Relaxed structures: TlI

In TlI, a fraction x of the I atoms was replaced by Cl. Every composition used one cell of 8 atoms with 4 of these sites, and the atoms and the lattice relaxed.

TlI (P21/m), relaxed in r2SCAN+rVV10 (our DFT code):
{"group": "P2_1/m", "cell": {"a": 4.602, "b": 5.168, "c": 6.82, "beta": 109.7}, "sites": [["I", "2e", 0.3623, 0.75, 0.7245], ["Tl", "2e", 0.1039, 0.75, 0.2079]]}

TlI (P21/m), relaxed in rVV10 (our DFT code):
{"group": "P2_1/m", "cell": {"a": 4.635, "b": 5.247, "c": 6.894, "beta": 109.59}, "sites": [["I", "2e", 0.3648, 0.75, 0.7295], ["Tl", "2e", 0.1062, 0.75, 0.2122]]}

TlI (P21/m), relaxed in optB88-vdW (Quantum ESPRESSO):
{"group": "P2_1/m", "cell": {"a": 4.62, "b": 5.258, "c": 6.905, "beta": 109.52}, "sites": [["I", "2e", 0.3654, 0.75, 0.7308], ["Tl", "2e", 0.1081, 0.75, 0.2161]]}

TlI (P21/m), relaxed in optPBE-vdW (VASP):
{"group": "P2_1/m", "cell": {"a": 4.682, "b": 5.379, "c": 7.051, "beta": 109.38}, "sites": [["I", "2e", 0.3674, 0.75, 0.7347], ["Tl", "2e", 0.1121, 0.75, 0.2243]]}

TlI (P21/m), relaxed in r2SCAN+rVV10+SOC (our DFT code):
{"group": "P2_1/m", "cell": {"a": 4.622, "b": 5.109, "c": 6.807, "beta": 109.81}, "sites": [["I", "2e", 0.3612, 0.75, 0.7223], ["Tl", "2e", 0.1041, 0.75, 0.208]]}

TlI (P21/m), relaxed in LDA (CP2K):
{"group": "P2_1/m", "cell": {"a": 4.576, "b": 4.954, "c": 6.675, "beta": 110.0}, "sites": [["I", "2e", 0.3613, 0.75, 0.7223], ["Tl", "2e", 0.102, 0.75, 0.204]]}

Tl4I3Cl (Cm), relaxed in rVV10 (our DFT code):
{"group": "Cm", "cell": {"a": 9.019, "b": 10.482, "c": 6.786, "beta": 109.98}, "sites": [["Cl", "2a", 0.3047, 0.5, 0.7471], ["I", "2a", 0.2876, 0, 0.7045], ["I", "4b", 0.4409, 0.2395, 0.2616], ["Tl", "2a", 0.152, 0, 0.1679], ["Tl", "2a", 0.2068, 0.5, 0.2788], ["Tl", "4b", 0.0835, 0.2735, 0.7892]]}

Tl2ICl (Pm), relaxed in r2SCAN+rVV10 (our DFT code):
{"group": "Pm", "cell": {"a": 4.506, "b": 4.962, "c": 6.562, "beta": 109.76}, "sites": [["Cl", "1a", 0.6467, 0, 0.2867], ["I", "1b", 0.3682, 0.5, 0.7336], ["Tl", "1a", 0.8857, 0, 0.7697], ["Tl", "1b", 0.0994, 0.5, 0.21]]}

Tl2ICl (Pm), relaxed in rVV10 (our DFT code):
{"group": "Pm", "cell": {"a": 4.546, "b": 5.033, "c": 6.648, "beta": 109.83}, "sites": [["Cl", "1b", 0.6409, 0.5, 0.2791], ["I", "1a", 0.3721, 0, 0.7433], ["Tl", "1a", 0.1059, 0, 0.2157], ["Tl", "1b", 0.8811, 0.5, 0.7618]]}

Tl2ICl (Pm), relaxed in optB88-vdW (Quantum ESPRESSO):
{"group": "Pm", "cell": {"a": 4.533, "b": 5.048, "c": 6.658, "beta": 109.62}, "sites": [["Cl", "1b", 0.6427, 0.5, 0.2792], ["I", "1a", 0.3739, 0, 0.7464], ["Tl", "1a", 0.1054, 0, 0.2189], ["Tl", "1b", 0.878, 0.5, 0.7555]]}

Tl2ICl (Pm), relaxed in optPBE-vdW (VASP):
{"group": "Pm", "cell": {"a": 4.597, "b": 5.159, "c": 6.774, "beta": 108.32}, "sites": [["Cl", "1b", 0.6586, 0.5, 0.2775], ["I", "1a", 0.3774, 0, 0.7529], ["Tl", "1a", 0.093, 0, 0.2255], ["Tl", "1b", 0.871, 0.5, 0.7441]]}

Tl2ICl (Pm), relaxed in r2SCAN+rVV10+SOC (our DFT code):
{"group": "Pm", "cell": {"a": 4.526, "b": 4.901, "c": 6.541, "beta": 109.73}, "sites": [["Cl", "1a", 0.6502, 0, 0.2893], ["I", "1b", 0.3672, 0.5, 0.7295], ["Tl", "1a", 0.8874, 0, 0.7716], ["Tl", "1b", 0.0952, 0.5, 0.2096]]}

Tl2ICl (Pm), relaxed in LDA (CP2K):
{"group": "Pm", "cell": {"a": 4.474, "b": 4.774, "c": 6.407, "beta": 109.87}, "sites": [["Cl", "1a", 0.65, 0, 0.2864], ["I", "1b", 0.3685, 0.5, 0.7316], ["Tl", "1a", 0.8893, 0, 0.7752], ["Tl", "1b", 0.0923, 0.5, 0.2068]]}

Tl4ICl3 (Cm), relaxed in rVV10 (our DFT code):
{"group": "Cm", "cell": {"a": 8.692, "b": 9.955, "c": 6.62, "beta": 112.33}, "sites": [["Cl", "2a", 0.19, 0, 0.2612], ["Cl", "4b", 0.058, 0.256, 0.725], ["I", "2a", 0.2005, 0.5, 0.2803], ["Tl", "2a", 0.3136, 0, 0.7475], ["Tl", "2a", 0.3465, 0.5, 0.815], ["Tl", "4b", 0.4167, 0.2375, 0.223]]}

TlCl (Cmcm), relaxed in rVV10 (our DFT code):
{"group": "Cmcm", "cell": {"a": 4.198, "b": 12.027, "c": 4.822}, "sites": [["Cl", "4c", 0, 0.3639, 0.75], ["Tl", "4c", 0, 0.1129, 0.75]]}

TlCl (started in Cmcm), relaxed in optPBE-vdW (VASP):
{"group": "P2_1/m", "cell": {"a": 4.278, "b": 4.874, "c": 6.513, "beta": 109.07}, "sites": [["Cl", "2e", 0.3637, 0.25, 0.7279], ["Tl", "2e", 0.1181, 0.25, 0.2337]]}

TlCl (Cmcm), relaxed in r2SCAN+rVV10+SOC (our DFT code):
{"group": "Cmcm", "cell": {"a": 4.152, "b": 11.886, "c": 4.728}, "sites": [["Cl", "4c", 0, 0.3578, 0.75], ["Tl", "4c", 0, 0.1103, 0.75]]}
